Relaxed structures: Ir2Pt2GeSi3

The amount of As in Ir2Pt2GeSi3 was varied, by putting it in place of one Si atom (site 2 of 3) in cells of 32 and 16 atoms. In each cell the atoms and the lattice relaxed.

Ir2Pt2GeSi3 (Pm), relaxed in PBE (CP2K):
{"group": "Pm", "cell": {"a": 5.51, "b": 3.615, "c": 6.139, "beta": 90.55}, "sites": [["Ge", "1a", 0.1926, 0, 0.5842], ["Ir", "1a", 0.4989, 0, 0.2909], ["Ir", "1b", 0.5093, 0.5, 0.703], ["Pt", "1a", 0.9939, 0, 0.1997], ["Pt", "1b", 0.0009, 0.5, 0.8111], ["Si", "1a", 0.6691, 0, 0.9195], ["Si", "1b", 0.3344, 0.5, 0.0774], ["Si", "1b", 0.801, 0.5, 0.4142]]}

As substituting for Si (site 2 of 3) in Ir2Pt2GeSi3 (Pm), 8.33% As, relaxed in r2SCAN (VASP):
32
Lattice="-5.4231 0 -6.08 5.5512 0 -6.0907 -5.4871 -7.2401 0.0054" pbc="T T T"
Pt 0.08 -0.02 -10.955
Ir -2.633 -3.666 -10.361
Si -0.977 -1.81 -9.637
Ge -4.339 -7.233 -8.617
Ge -4.34 -3.621 -8.597
Ir -2.614 -5.437 -7.898
Ir -2.622 -1.81 -7.904
Pt 0.057 -1.81 -7.29
Pt -5.398 -5.428 -7.24
Pt 0.089 -5.432 -7.245
Pt -5.408 -1.81 -7.245
Si -7.245 -7.236 -6.57
Si -1.709 -7.209 -6.587
Si -7.196 -3.651 -6.582
Si -1.758 -3.624 -6.576
Si -9.076 -5.447 -5.607
Si -3.588 -5.413 -5.613
Si -3.595 -1.81 -5.624
As 1.874 -1.81 -5.596
Pt -0.003 -3.672 -4.852
Pt -5.471 -3.6 -4.864
Pt -5.49 -7.188 -4.847
Ir -2.697 -7.194 -4.276
Ir -2.712 -3.597 -4.31
Ir -2.712 -0.023 -4.31
Si -6.539 -5.412 -3.555
Si -1.052 -5.448 -3.561
Si -1.04 -1.81 -3.557
Ge -4.404 -7.239 -2.512
Ge -4.404 -3.627 -2.532
Ir -2.678 -5.423 -1.813
Ir -2.669 -1.81 -1.811

As substituting for Si (site 2 of 3) in Ir2Pt2GeSi3 (Pm), 8.33% As, relaxed in PBEsol (GPAW):
32
Lattice="-5.3995 0 -6.0506 5.5205 0 -6.0555 -5.46 -7.235 0.0024" pbc="T T T"
Pt 0.095 -0.017 -10.912
Ir -2.608 -3.661 -10.294
Si -0.977 -1.809 -9.598
Ge -4.329 -7.23 -8.565
Ge -4.33 -3.62 -8.547
Ir -2.621 -5.433 -7.867
Ir -2.628 -1.809 -7.874
Pt -5.393 -5.426 -7.197
Pt 0.067 -5.426 -7.199
Pt -5.404 -1.809 -7.202
Pt 0.037 -1.809 -7.235
Si -1.709 -7.206 -6.563
Si -7.169 -3.647 -6.56
Si -1.754 -3.62 -6.552
Si -7.214 -7.232 -6.55
Si -9.034 -5.444 -5.569
Si -3.574 -5.409 -5.571
Si -3.583 -1.809 -5.584
As 1.864 -1.809 -5.553
Pt -5.425 -3.6 -4.856
Pt -5.443 -7.185 -4.842
Pt 0.017 -3.667 -4.844
Ir -2.683 -3.594 -4.272
Ir -2.683 -0.024 -4.272
Ir -2.669 -7.192 -4.241
Si -1.044 -5.44 -3.551
Si -6.504 -5.413 -3.548
Si -1.034 -1.809 -3.549
Ge -4.39 -7.233 -2.493
Ge -4.39 -3.622 -2.512
Ir -2.681 -5.42 -1.814
Ir -2.673 -1.809 -1.812

As substituting for Si (site 2 of 3) in Ir2Pt2GeSi3 (Pm), 8.33% As, relaxed in PBE (CP2K):
32
Lattice="-5.4568 0 -6.1148 5.5757 0 -6.1168 -5.5162 -7.3051 0.001" pbc="T T T"
Pt 0.077 -0.02 -11.018
Ir -2.646 -3.71 -10.41
Si -1.004 -1.826 -9.7
Ge -4.368 -7.3 -8.657
Ge -4.37 -3.655 -8.636
Ir -2.631 -5.487 -7.938
Ir -2.642 -1.826 -7.947
Pt -5.438 -5.479 -7.267
Pt 0.079 -5.479 -7.267
Pt -5.449 -1.826 -7.274
Pt 0.041 -1.826 -7.315
Si -7.289 -7.302 -6.622
Si -1.724 -7.276 -6.632
Si -7.241 -3.682 -6.631
Si -1.773 -3.656 -6.623
Si -9.126 -5.497 -5.631
Si -3.61 -5.46 -5.632
Si -3.621 -1.826 -5.644
As 1.881 -1.826 -5.607
Pt -5.518 -7.251 -4.885
Pt -0.002 -3.707 -4.886
Pt -5.499 -3.633 -4.901
Ir -2.706 -7.248 -4.294
Ir -2.725 -3.627 -4.337
Ir -2.725 -0.026 -4.337
Si -6.584 -5.462 -3.588
Si -1.068 -5.496 -3.589
Si -1.057 -1.826 -3.592
Ge -4.43 -7.303 -2.52
Ge -4.428 -3.657 -2.541
Ir -2.691 -5.471 -1.823
Ir -2.68 -1.826 -1.827

As substituting for Si (site 2 of 3) in Ir2Pt2GeSi3 (Pm), 16.7% As, relaxed in r2SCAN (VASP):
16
Lattice="-5.486 -3.6601 0.0085 5.486 -3.6601 -0.0085 -0.0674 3.6601 6.0649" pbc="T T T"
As 1.816 -5.49 0.488
Si 1.834 -1.83 0.475
Pt -0.064 -3.613 1.224
Pt -0.064 -0.047 1.224
Ir -2.762 -3.692 1.807
Ir 2.724 -3.628 1.799
Si -1.116 -1.83 2.52
Si 4.36 -1.83 2.491
Ge 1.021 -3.676 3.559
Ge 1.021 0.015 3.559
Ir 2.746 -1.83 4.24
Ir -2.751 -1.83 4.259
Pt -0.071 -1.83 4.855
Pt -0.048 1.83 4.909
Si 3.636 0.019 5.542
Si -1.85 -0.019 5.551

As substituting for Si (site 2 of 3) in Ir2Pt2GeSi3 (Pm), 16.7% As, relaxed in PBEsol (GPAW):
16
Lattice="-5.4588 -3.6577 0.0047 5.4588 -3.6577 -0.0047 -0.0629 3.6577 6.0285" pbc="T T T"
As 1.811 -5.487 0.501
Si 1.824 -1.829 0.485
Pt -0.041 -3.613 1.199
Pt -0.041 -0.045 1.199
Ir -2.731 -3.69 1.81
Ir 2.728 -3.625 1.805
Si -1.106 -1.829 2.492
Si 4.35 -1.829 2.47
Ge 1.01 -3.669 3.548
Ge 1.01 0.011 3.548
Ir -2.75 -1.829 4.219
Ir 2.721 -1.829 4.207
Pt -0.082 -1.829 4.845
Pt -0.063 1.829 4.886
Si -1.843 -0.019 5.506
Si 3.616 0.019 5.501

As substituting for Si (site 2 of 3) in Ir2Pt2GeSi3 (Pm), 16.7% As, relaxed in PBE (CP2K):
16
Lattice="-5.5177 -3.6928 0.004 5.5177 -3.6928 -0.004 -0.0628 3.6928 6.0968" pbc="T T T"
As 1.829 -5.539 0.508
Si 1.843 -1.846 0.489
Pt -0.058 -3.642 1.22
Pt -0.058 -0.051 1.22
Ir -2.767 -3.737 1.82
Ir 2.75 -3.648 1.816
Si -1.136 -1.846 2.52
Si 4.385 -1.846 2.494
Ge 1.031 -3.704 3.586
Ge 1.031 0.011 3.586
Ir -2.763 -1.846 4.279
Ir 2.772 -1.846 4.262
Pt -0.077 -1.846 4.892
Pt -0.049 1.846 4.943
Si -1.859 -0.019 5.568
Si 3.659 0.019 5.564
